Relaxed structures: WAsBr

In WAsBr, every As atom was replaced by P, Sb or Bi. Each began in the structure of WAsBr, and the atoms and the lattice relaxed within its symmetry.

WAsBr (P-6m2), unstable to distortion according to a learned potential, relaxed in PBE+D3(BJ) (VASP):
{"group": "P-6m2", "cell": {"a": 3.123, "c": 13.611}, "sites": [["As", "2g", 0, 0, 0.1378], ["Br", "2i", "2/3", "1/3", 0.3568], ["W", "1b", 0, 0, 0.5], ["W", "1e", "2/3", "1/3", 0]]}

WPBr (P-6m2), held on the lattice of WAsBr, relaxed in PBE+D3(BJ) (VASP):
{"group": "P-6m2", "cell": {"a": 3.124, "c": 13.61}, "sites": [["Br", "2i", "2/3", "1/3", 0.3557], ["P", "2g", 0, 0, 0.1259], ["W", "1b", 0, 0, 0.5], ["W", "1e", "2/3", "1/3", 0]]}
